Relaxed structures: PrAg2Si2

Films of PrAg2Si2 with (100) faces were cut to different thicknesses. Each has the bulk's composition, and bare surfaces. The in-plane lattice was held at the bulk's, and all atoms relaxed.

PrAg2Si2 (I4/mmm), spin-polarized, relaxed in PBE (VASP):
{"group": "I4/mmm", "cell": {"a": 4.25, "c": 10.77}, "sites": [["Ag", "4d", 0, 0.5, 0.25], ["Pr", "2a", 0, 0, 0], ["Si", "4e", 0, 0, 0.392]]}

The (100) surface of PrAg2Si2 (I4/mmm), 4.2 Å film, spin-polarized, relaxed in PBE (VASP):
10
Lattice="10.7703 0 0 0 4.2495 0 0 0 15.1248" pbc="T T F"
Ag 2.612 0 6.451
Ag 8.158 0 6.451
Si 1.181 2.125 6.638
Si 9.589 2.125 6.638
Pr 5.385 2.125 6.743
Pr 0 0 8.382
Si 4.204 0 8.487
Si 6.567 0 8.487
Ag 2.773 2.125 8.674
Ag 7.997 2.125 8.674
